Relaxed structures: TaNb2MoP4

In TaNb2MoP4, every Nb atom was replaced by Ti, V or Zr. Each began in the structure of TaNb2MoP4, and the atoms and the lattice relaxed within its symmetry.

TaNb2MoP4 (Pmm2), relaxed in r2SCAN (our DFT code):
{"group": "Pmm2", "cell": {"a": 3.279, "b": 3.306, "c": 11.473}, "sites": [["Mo", "1b", 0, 0.5, 0.7491], ["Nb", "1a", 0, 0, 0.9951], ["Nb", "1b", 0, 0.5, 0.2497], ["P", "1c", 0.5, 0, 0.164], ["P", "1c", 0.5, 0, 0.6723], ["P", "1d", 0.5, 0.5, 0.4188], ["P", "1d", 0.5, 0.5, 0.9123], ["Ta", "1a", 0, 0, 0.5054]]}

TaNb2MoP4 (Pmm2), relaxed in LDA (VASP):
{"group": "Pmm2", "cell": {"a": 3.265, "b": 3.266, "c": 11.316}, "sites": [["Mo", "1c", 0.5, 0, 0.2506], ["Nb", "1a", 0, 0, 0.0049], ["Nb", "1c", 0.5, 0, 0.7503], ["P", "1b", 0, 0.5, 0.3277], ["P", "1b", 0, 0.5, 0.836], ["P", "1d", 0.5, 0.5, 0.0878], ["P", "1d", 0.5, 0.5, 0.5812], ["Ta", "1a", 0, 0, 0.4947]]}

TaNb2MoP4 (Pmm2), relaxed in OFR2 (VASP):
{"group": "Pmm2", "cell": {"a": 3.275, "b": 3.292, "c": 11.419}, "sites": [["Mo", "1b", 0, 0.5, 0.7494], ["Nb", "1a", 0, 0, 0.9954], ["Nb", "1b", 0, 0.5, 0.2494], ["P", "1c", 0.5, 0, 0.164], ["P", "1c", 0.5, 0, 0.6722], ["P", "1d", 0.5, 0.5, 0.4183], ["P", "1d", 0.5, 0.5, 0.9129], ["Ta", "1a", 0, 0, 0.5051]]}

TaNb2MoP4 (Pmm2), relaxed in r2SCAN+D3(BJ)-ATM (our DFT code):
{"group": "Pmm2", "cell": {"a": 3.273, "b": 3.293, "c": 11.427}, "sites": [["Mo", "1b", 0, 0.5, 0.7491], ["Nb", "1a", 0, 0, 0.9952], ["Nb", "1b", 0, 0.5, 0.2496], ["P", "1c", 0.5, 0, 0.1639], ["P", "1c", 0.5, 0, 0.6723], ["P", "1d", 0.5, 0.5, 0.4187], ["P", "1d", 0.5, 0.5, 0.9124], ["Ta", "1a", 0, 0, 0.5054]]}

TaNb2MoP4 (Pmm2), relaxed in HSE06 (our DFT code):
{"group": "Pmm2", "cell": {"a": 3.27, "b": 3.279, "c": 11.39}, "sites": [["Mo", "1b", 0, 0.5, 0.7494], ["Nb", "1a", 0, 0, 0.9949], ["Nb", "1b", 0, 0.5, 0.2493], ["P", "1c", 0.5, 0, 0.1635], ["P", "1c", 0.5, 0, 0.6733], ["P", "1d", 0.5, 0.5, 0.4182], ["P", "1d", 0.5, 0.5, 0.9122], ["Ta", "1a", 0, 0, 0.5058]]}

TaNb2MoP4 (Pmm2), relaxed in AM05 (SIESTA):
{"group": "Pmm2", "cell": {"a": 3.264, "b": 3.28, "c": 11.317}, "sites": [["Mo", "1c", 0.5, 0, 0.2503], ["Nb", "1a", 0, 0, 0.0046], ["Nb", "1c", 0.5, 0, 0.7506], ["P", "1b", 0, 0.5, 0.3282], ["P", "1b", 0, 0.5, 0.836], ["P", "1d", 0.5, 0.5, 0.0868], ["P", "1d", 0.5, 0.5, 0.5819], ["Ta", "1a", 0, 0, 0.495]]}

TaTi2MoP4 (Pmm2), spin-polarized, relaxed in LDA (VASP):
{"group": "Pmm2", "cell": {"a": 3.224, "b": 3.246, "c": 11.217}, "sites": [["Mo", "1b", 0, 0.5, 0.7527], ["P", "1c", 0.5, 0, 0.1638], ["P", "1c", 0.5, 0, 0.6737], ["P", "1d", 0.5, 0.5, 0.4128], ["P", "1d", 0.5, 0.5, 0.9178], ["Ta", "1a", 0, 0, 0.5047], ["Ti", "1a", 0, 0, 0.9954], ["Ti", "1b", 0, 0.5, 0.2458]]}

TaTi2MoP4 (Pmm2), spin-polarized, relaxed in r2SCAN+D3(BJ)-ATM (our DFT code):
{"group": "Pmm2", "cell": {"a": 3.236, "b": 3.289, "c": 11.389}, "sites": [["Mo", "1b", 0, 0.5, 0.7513], ["P", "1c", 0.5, 0, 0.1643], ["P", "1c", 0.5, 0, 0.673], ["P", "1d", 0.5, 0.5, 0.4148], ["P", "1d", 0.5, 0.5, 0.9151], ["Ta", "1a", 0, 0, 0.5051], ["Ti", "1a", 0, 0, 0.9948], ["Ti", "1b", 0, 0.5, 0.2482]]}

TaTi2MoP4 (Pmm2), spin-polarized, relaxed in HSE06 (our DFT code):
{"group": "Pmm2", "cell": {"a": 3.235, "b": 3.276, "c": 11.354}, "sites": [["Mo", "1b", 0, 0.5, 0.7516], ["P", "1c", 0.5, 0, 0.1642], ["P", "1c", 0.5, 0, 0.6736], ["P", "1d", 0.5, 0.5, 0.4144], ["P", "1d", 0.5, 0.5, 0.9146], ["Ta", "1a", 0, 0, 0.5049], ["Ti", "1a", 0, 0, 0.9943], ["Ti", "1b", 0, 0.5, 0.2491]]}

TaV2MoP4 (Pmm2), relaxed in LDA (VASP):
{"group": "Pmm2", "cell": {"a": 3.166, "b": 3.171, "c": 10.919}, "sites": [["Mo", "1c", 0.5, 0, 0.2412], ["P", "1b", 0, 0.5, 0.3265], ["P", "1b", 0, 0.5, 0.8364], ["P", "1d", 0.5, 0.5, 0.0709], ["P", "1d", 0.5, 0.5, 0.5983], ["Ta", "1a", 0, 0, 0.502], ["V", "1a", 0, 0, 0.9985], ["V", "1c", 0.5, 0, 0.7595]]}

TaV2MoP4 (Pmm2), relaxed in r2SCAN+D3(BJ)-ATM (our DFT code):
{"group": "Pmm2", "cell": {"a": 3.182, "b": 3.2, "c": 11.04}, "sites": [["Mo", "1b", 0, 0.5, 0.7581], ["P", "1c", 0.5, 0, 0.1635], ["P", "1c", 0.5, 0, 0.6735], ["P", "1d", 0.5, 0.5, 0.4028], ["P", "1d", 0.5, 0.5, 0.9282], ["Ta", "1a", 0, 0, 0.4984], ["V", "1a", 0, 0, 0.0012], ["V", "1b", 0, 0.5, 0.241]]}

TaV2MoP4 (Pmm2), relaxed in HSE06 (our DFT code):
{"group": "Pmm2", "cell": {"a": 3.178, "b": 3.18, "c": 10.978}, "sites": [["Mo", "1c", 0.5, 0, 0.2412], ["P", "1b", 0, 0.5, 0.3255], ["P", "1b", 0, 0.5, 0.8371], ["P", "1d", 0.5, 0.5, 0.071], ["P", "1d", 0.5, 0.5, 0.5987], ["Ta", "1a", 0, 0, 0.5017], ["V", "1a", 0, 0, 0.9984], ["V", "1c", 0.5, 0, 0.7597]]}

TaZr2MoP4 (Pmm2), relaxed in LDA (VASP):
{"group": "Pmm2", "cell": {"a": 3.312, "b": 3.334, "c": 11.751}, "sites": [["Mo", "1b", 0, 0.5, 0.7433], ["P", "1c", 0.5, 0, 0.1625], ["P", "1c", 0.5, 0, 0.6717], ["P", "1d", 0.5, 0.5, 0.4306], ["P", "1d", 0.5, 0.5, 0.898], ["Ta", "1a", 0, 0, 0.5133], ["Zr", "1a", 0, 0, 0.9892], ["Zr", "1b", 0, 0.5, 0.2582]]}

TaZr2MoP4 (Pmm2), relaxed in OFR2 (VASP):
{"group": "Pmm2", "cell": {"a": 3.329, "b": 3.381, "c": 11.875}, "sites": [["Mo", "1b", 0, 0.5, 0.7427], ["P", "1c", 0.5, 0, 0.1629], ["P", "1c", 0.5, 0, 0.6714], ["P", "1d", 0.5, 0.5, 0.4311], ["P", "1d", 0.5, 0.5, 0.8978], ["Ta", "1a", 0, 0, 0.5129], ["Zr", "1a", 0, 0, 0.9887], ["Zr", "1b", 0, 0.5, 0.2592]]}

TaZr2MoP4 (Pmm2), relaxed in r2SCAN+D3(BJ)-ATM (our DFT code):
{"group": "Pmm2", "cell": {"a": 3.327, "b": 3.384, "c": 11.891}, "sites": [["Mo", "1b", 0, 0.5, 0.7423], ["P", "1c", 0.5, 0, 0.163], ["P", "1c", 0.5, 0, 0.6713], ["P", "1d", 0.5, 0.5, 0.4316], ["P", "1d", 0.5, 0.5, 0.8972], ["Ta", "1a", 0, 0, 0.513], ["Zr", "1a", 0, 0, 0.9882], ["Zr", "1b", 0, 0.5, 0.2602]]}

TaZr2MoP4 (Pmm2), relaxed in HSE06 (our DFT code):
{"group": "Pmm2", "cell": {"a": 3.318, "b": 3.381, "c": 11.865}, "sites": [["Mo", "1b", 0, 0.5, 0.7426], ["P", "1c", 0.5, 0, 0.1631], ["P", "1c", 0.5, 0, 0.6721], ["P", "1d", 0.5, 0.5, 0.4313], ["P", "1d", 0.5, 0.5, 0.8964], ["Ta", "1a", 0, 0, 0.5125], ["Zr", "1a", 0, 0, 0.9882], ["Zr", "1b", 0, 0.5, 0.2606]]}

TaZr2MoP4 (Pmm2), relaxed in AM05 (SIESTA):
{"group": "Pmm2", "cell": {"a": 3.331, "b": 3.347, "c": 11.774}, "sites": [["Mo", "1b", 0, 0.5, 0.743], ["P", "1c", 0.5, 0, 0.1625], ["P", "1c", 0.5, 0, 0.6716], ["P", "1d", 0.5, 0.5, 0.4309], ["P", "1d", 0.5, 0.5, 0.8983], ["Ta", "1a", 0, 0, 0.5138], ["Zr", "1a", 0, 0, 0.9885], ["Zr", "1b", 0, 0.5, 0.2581]]}

TaZr2MoP4 (Pmm2), held on the lattice of TaNb2MoP4, relaxed in r2SCAN (our DFT code):
{"group": "Pmm2", "cell": {"a": 3.279, "b": 3.306, "c": 11.474}, "sites": [["Mo", "1b", 0, 0.5, 0.7426], ["P", "1c", 0.5, 0, 0.1631], ["P", "1c", 0.5, 0, 0.6719], ["P", "1d", 0.5, 0.5, 0.4304], ["P", "1d", 0.5, 0.5, 0.8991], ["Ta", "1a", 0, 0, 0.5119], ["Zr", "1a", 0, 0, 0.9891], ["Zr", "1b", 0, 0.5, 0.2586]]}

TaZr2MoP4 (Pmm2), held on the lattice of TaNb2MoP4, relaxed in LDA (VASP):
{"group": "Pmm2", "cell": {"a": 3.265, "b": 3.266, "c": 11.316}, "sites": [["Mo", "1c", 0.5, 0, 0.2567], ["P", "1b", 0, 0.5, 0.3277], ["P", "1b", 0, 0.5, 0.837], ["P", "1d", 0.5, 0.5, 0.0998], ["P", "1d", 0.5, 0.5, 0.5706], ["Ta", "1a", 0, 0, 0.4883], ["Zr", "1a", 0, 0, 0.0101], ["Zr", "1c", 0.5, 0, 0.7432]]}

TaZr2MoP4 (Pmm2), held on the lattice of TaNb2MoP4, relaxed in r2SCAN+D3(BJ)-ATM (our DFT code):
{"group": "Pmm2", "cell": {"a": 3.273, "b": 3.293, "c": 11.427}, "sites": [["Mo", "1b", 0, 0.5, 0.7426], ["P", "1c", 0.5, 0, 0.163], ["P", "1c", 0.5, 0, 0.672], ["P", "1d", 0.5, 0.5, 0.4302], ["P", "1d", 0.5, 0.5, 0.8993], ["Ta", "1a", 0, 0, 0.5118], ["Zr", "1a", 0, 0, 0.9892], ["Zr", "1b", 0, 0.5, 0.2585]]}

TaZr2MoP4 (Pmm2), held on the lattice of TaNb2MoP4, relaxed in HSE06 (our DFT code):
{"group": "Pmm2", "cell": {"a": 3.27, "b": 3.279, "c": 11.389}, "sites": [["Mo", "1b", 0, 0.5, 0.7426], ["P", "1c", 0.5, 0, 0.163], ["P", "1c", 0.5, 0, 0.6726], ["P", "1d", 0.5, 0.5, 0.4299], ["P", "1d", 0.5, 0.5, 0.8985], ["Ta", "1a", 0, 0, 0.5118], ["Zr", "1a", 0, 0, 0.9891], ["Zr", "1b", 0, 0.5, 0.2591]]}
